Orthorhombic Ru2SiP from first principles

Ru2SiP was built from Fe2SiP (Pmc21) by replacing Fe by Ru.

How was it computed?
VASP relaxed the cell in PBEsol, with PBE PAW potentials (Si, P, Ru_pv), a 450 eV cutoff, Gaussian smearing of 0.1 eV. A copy was also relaxed with the machine-learned potential SevenNet-l3i5.

Computing times, on virtual CPUs of a shared server
Method | k-points | One run
PBEsol (VASP) | 14×7×7 | 85 s on 4 CPUs
SevenNet-l3i5 | n/a | under 1 s on 1 CPU
One run is the wall time to compute the 8-atom cell from scratch, at fixed geometry with those k-points, plus any analysis of its bands, orbitals and charges, which differs between methods.

The density of states is a broadened average over interpolated bands, and can be 20% or more from the value at the Fermi level itself. The formation energy's elemental references include orthorhombic P.

Where are the atoms?
{"space_group": "Pmc21 (No. 26)", "abc_angstrom": [2.977, 6.266, 5.621], "angles": [90, 90, 90], "sites": [["Si", "2a", 0, 0.1936, 0.1872], ["P", "2b", 0.5, 0.6972, 0.315], ["Ru", "2b", 0.5, 0.0512, 0.4951], ["Ru", "2a", 0, 0.5443, 0.0027]]}

What does the calculation predict?
Property | Method and value
Formation energy (eV/atom) | PBEsol gives −0.666, SevenNet-l3i5 gives −0.603
Volume per atom (Å³) | PBEsol gives 13.11, SevenNet-l3i5 gives 13.74
Bulk modulus (GPa) | SevenNet-l3i5 gives 121
Density of states within 0.4 eV of E_F (states/eV per atom) | PBEsol gives 0.41

It has no band gap in PBEsol, and the states at the Fermi level are mainly Ru d.

What is known of its stability?
At 0 K, SevenNet-l3i5 finds no imaginary vibration in a supercell of 16 atoms.